Relaxed structures: MoCo2

Films of MoCo2 with (10-10) faces were cut to different thicknesses. Each has the bulk's composition, and bare surfaces. The in-plane lattice was held at the bulk's, and all atoms relaxed.

MoCo2 (P63/mmc), relaxed in r2SCAN:
{"group": "P6_3/mmc", "cell": {"a": 4.628, "c": 7.56}, "sites": [["Co", "2a", 0, 0, 0], ["Co", "6h", 0.1685, 0.337, 0.75], ["Mo", "4f", "1/3", "2/3", 0.069]]}

The (10-10) surface of MoCo2 (P63/mmc), 4.0 Å film, spin-polarized, relaxed in PBEsol:
12
Lattice="4.6116 0 0 0 7.5347 0 0 0 15.6939" pbc="T T F"
Co 2.306 1.884 6.483
Mo 0 0.475 6.773
Mo 0 3.292 6.773
Co 1.131 5.651 7.21
Co 3.481 5.651 7.21
Co 2.306 0 7.847
Co 2.306 3.767 7.847
Co 1.131 1.884 8.484
Co 3.481 1.884 8.484
Mo 0 4.243 8.921
Mo 0 7.059 8.921
Co 2.306 5.651 9.211

The (10-10) surface of MoCo2 (P63/mmc), 4.0 Å film, spin-polarized, relaxed in r2SCAN (doubtful):
12
Lattice="4.6287 0 0 0 7.5581 0 0 0 15.6939" pbc="T T F"
Co 2.314 1.89 6.57
Mo 0 0.427 6.778
Mo 0 3.352 6.778
Co 1.173 5.669 6.898
Co 3.455 5.669 6.898
Co 2.314 0 7.847
Co 2.314 3.779 7.847
Co 1.173 1.89 8.796
Co 3.455 1.89 8.796
Mo 0 4.206 8.916
Mo 0 7.131 8.916
Co 2.314 5.669 9.124

The (10-10) surface of MoCo2 (P63/mmc), 8.0 Å film, spin-polarized, relaxed in PBEsol (doubtful):
24
Lattice="4.6116 0 0 0 7.5347 0 0 0 19.6877" pbc="T T F"
Co 2.306 1.884 6.413
Mo 0 0.471 6.799
Mo 0 3.296 6.799
Co 1.096 5.651 7.231
Co 3.516 5.651 7.231
Co 2.306 3.775 7.753
Co 2.306 7.527 7.753
Co 1.151 1.884 8.462
Co 3.461 1.884 8.462
Mo 0 4.245 9.195
Co 2.306 5.651 9.214
Mo 0 7.057 9.195
Mo 2.306 0.477 10.493
Co 0 1.884 10.473
Mo 2.306 3.29 10.493
Co 1.155 5.651 11.226
Co 3.457 5.651 11.226
Co 0 0.008 11.934
Co 0 3.76 11.934
Co 1.21 1.884 12.457
Co 3.401 1.884 12.457
Mo 2.306 4.238 12.888
Mo 2.306 7.064 12.888
Co 0 5.651 13.275

The (10-10) surface of MoCo2 (P63/mmc), 8.0 Å film, spin-polarized, relaxed in r2SCAN (doubtful):
24
Lattice="4.6287 0 0 0 7.5581 0 0 0 19.6877" pbc="T T F"
Co 2.314 1.89 6.162
Mo 0 0.643 6.613
Mo 0 3.136 6.613
Co 1.121 5.669 6.964
Co 3.508 5.669 6.964
Co 2.314 0.024 7.632
Co 2.314 3.755 7.632
Co 1.159 1.89 8.571
Co 3.469 1.89 8.571
Mo 0 4.252 9.141
Co 2.314 5.669 9.062
Mo 0 7.085 9.141
Mo 2.314 0.473 10.547
Mo 2.314 3.306 10.547
Co 0 1.89 10.626
Co 1.155 5.669 11.116
Co 3.474 5.669 11.116
Co 0 3.803 12.056
Co 0 7.534 12.056
Co 1.194 1.89 12.723
Co 3.435 1.89 12.723
Mo 2.314 4.423 13.075
Mo 2.314 6.915 13.075
Co 0 5.669 13.525

The (10-10) surface of MoCo2 (P63/mmc), 12.0 Å film, spin-polarized, relaxed in PBEsol:
36
Lattice="4.6116 0 0 0 7.5347 0 0 0 23.6814" pbc="T T F"
Co 2.306 1.884 6.415
Mo 0 0.483 6.808
Mo 0 3.284 6.808
Co 1.1 5.651 7.199
Co 3.512 5.651 7.199
Co 2.306 3.775 7.745
Co 2.306 7.527 7.745
Co 1.157 1.884 8.469
Co 3.454 1.884 8.469
Mo 0 4.258 9.219
Co 2.306 5.651 9.177
Mo 0 7.044 9.219
Mo 2.306 0.487 10.532
Co 0 1.884 10.456
Mo 2.306 3.28 10.532
Co 1.172 5.651 11.192
Co 3.439 5.651 11.192
Co 0 0 11.841
Co 0 3.767 11.841
Co 1.172 1.884 12.489
Co 3.439 1.884 12.489
Mo 2.306 4.254 13.15
Mo 2.306 7.048 13.15
Co 0 5.651 13.225
Mo 0 0.491 14.462
Co 2.306 1.884 14.505
Mo 0 3.277 14.462
Co 1.157 5.651 15.212
Co 3.454 5.651 15.212
Co 2.306 0.007 15.936
Co 2.306 3.76 15.936
Co 1.1 1.884 16.483
Co 3.512 1.884 16.483
Mo 0 4.25 16.873
Mo 0 7.052 16.873
Co 2.306 5.651 17.267
